Relaxed structures: MnAu2Zn

The outermost plane of Au on both faces of a (110) film of MnAu2Zn was replaced by Pd, Ag or Pt. The film has 16 atoms in its cell. They relaxed, at the in-plane lattice that an earlier step gave it.

A (110) film of MnAu2Zn, about 9 Å thick, spin-polarized, relaxed in PBEsol:
16
Lattice="4.4331 0 0 0 6.2694 0 0 0 19.6497" pbc="T T F"
Zn 2.217 0 6.549
Au 0 1.571 6.501
Mn 2.217 3.135 6.514
Au 0 4.698 6.501
Mn 0 0 8.656
Zn 0 3.135 8.685
Au 2.217 1.585 8.776
Au 2.217 4.684 8.776
Au 0 1.549 10.873
Au 0 4.72 10.873
Zn 2.217 0 10.965
Mn 2.217 3.135 10.994
Mn 0 0 13.136
Au 2.217 1.564 13.149
Zn 0 3.135 13.101
Au 2.217 4.706 13.149

A (110) film of MnAu2Zn, about 9 Å thick, spin-polarized, relaxed in r2SCAN:
16
Lattice="4.4331 0 0 0 6.2694 0 0 0 19.6497" pbc="T T F"
Au 0 1.531 6.339
Au 0 4.738 6.339
Mn 2.217 3.135 6.422
Zn 2.217 0 6.465
Mn 0 0 8.577
Zn 0 3.135 8.572
Au 2.217 1.596 8.788
Au 2.217 4.674 8.788
Au 0 1.539 10.862
Au 0 4.73 10.862
Zn 2.217 0 11.078
Mn 2.217 3.135 11.073
Mn 0 0 13.228
Zn 0 3.135 13.185
Au 2.217 1.603 13.311
Au 2.217 4.666 13.311

A (110) film of MnAu2Zn, about 9 Å thick, with Pd for the outermost Au, spin-polarized, relaxed in PBEsol:
16
Lattice="4.4331 0 0 0 6.2694 0 0 0 19.6491" pbc="T T F"
Zn 2.217 0 6.493
Mn 2.217 3.135 6.549
Pd 0 1.521 6.687
Pd 0 4.749 6.687
Mn 0 0 8.742
Au 2.217 1.549 8.718
Zn 0 3.135 8.681
Au 2.217 4.721 8.718
Au 0 1.586 10.931
Mn 2.217 3.135 10.908
Au 0 4.683 10.931
Zn 2.217 0 10.968
Pd 2.217 1.614 12.962
Pd 2.217 4.656 12.962
Mn 0 0 13.1
Zn 0 3.135 13.156

A (110) film of MnAu2Zn, about 9 Å thick, with Pd for the outermost Au, spin-polarized, relaxed in r2SCAN:
16
Lattice="4.4331 0 0 0 6.2694 0 0 0 19.6491" pbc="T T F"
Zn 2.217 0 6.393
Mn 2.217 3.135 6.396
Pd 0 1.505 6.608
Pd 0 4.764 6.608
Zn 0 3.135 8.637
Mn 0 0 8.73
Au 2.217 1.572 8.668
Au 2.217 4.698 8.668
Mn 2.217 3.135 10.92
Zn 2.217 0 11.012
Au 0 1.563 10.981
Au 0 4.706 10.981
Pd 2.217 1.63 13.041
Pd 2.217 4.64 13.041
Mn 0 0 13.253
Zn 0 3.135 13.256

A (110) film of MnAu2Zn, about 9 Å thick, with Ag for the outermost Au, spin-polarized, relaxed in PBEsol:
16
Lattice="4.4331 0 0 0 6.2694 0 0 0 19.6491" pbc="T T F"
Ag 0 1.541 6.389
Ag 0 4.728 6.389
Zn 2.217 0 6.619
Mn 2.217 3.135 6.655
Mn 0 0 8.624
Zn 0 3.135 8.586
Au 2.217 1.559 8.815
Au 2.217 4.71 8.815
Au 0 1.575 10.835
Au 0 4.694 10.835
Mn 2.217 3.135 11.025
Zn 2.217 0 11.063
Mn 0 0 12.994
Zn 0 3.135 13.03
Ag 2.217 1.593 13.26
Ag 2.217 4.676 13.26

A (110) film of MnAu2Zn, about 9 Å thick, with Ag for the outermost Au, spin-polarized, relaxed in r2SCAN:
16
Lattice="4.4331 0 0 0 6.2694 0 0 0 19.6491" pbc="T T F"
Ag 0 1.518 6.19
Ag 0 4.751 6.19
Zn 2.217 0 6.566
Mn 2.217 3.135 6.582
Mn 0 0 8.511
Zn 0 3.135 8.488
Au 2.217 1.577 8.826
Au 2.217 4.692 8.826
Au 0 1.558 10.823
Au 0 4.712 10.823
Mn 2.217 3.135 11.139
Zn 2.217 0 11.161
Mn 0 0 13.067
Zn 0 3.135 13.083
Ag 2.217 1.617 13.459
Ag 2.217 4.653 13.459

A (110) film of MnAu2Zn, about 9 Å thick, with Pt for the outermost Au, spin-polarized, relaxed in PBEsol:
16
Lattice="4.4331 0 0 0 6.2694 0 0 0 19.6491" pbc="T T F"
Zn 2.217 0 6.427
Mn 2.217 3.135 6.516
Pt 0 1.507 6.684
Pt 0 4.763 6.684
Mn 0 0 8.735
Au 2.217 1.545 8.739
Zn 0 3.135 8.668
Au 2.217 4.724 8.739
Au 0 1.589 10.911
Mn 2.217 3.135 10.914
Au 0 4.68 10.911
Zn 2.217 0 10.981
Pt 2.217 1.628 12.965
Pt 2.217 4.642 12.965
Mn 0 0 13.133
Zn 0 3.135 13.222

A (110) film of MnAu2Zn, about 9 Å thick, with Pt for the outermost Au, spin-polarized, relaxed in r2SCAN:
16
Lattice="4.4331 0 0 0 6.2694 0 0 0 19.6491" pbc="T T F"
Zn 2.217 0 6.357
Mn 2.217 3.135 6.386
Pt 0 1.492 6.59
Pt 0 4.778 6.59
Zn 0 3.135 8.584
Mn 0 0 8.686
Au 2.217 1.568 8.735
Au 2.217 4.701 8.735
Au 0 1.567 10.914
Au 0 4.703 10.914
Mn 2.217 3.135 10.963
Zn 2.217 0 11.065
Pt 2.217 1.643 13.059
Pt 2.217 4.626 13.059
Mn 0 0 13.263
Zn 0 3.135 13.292
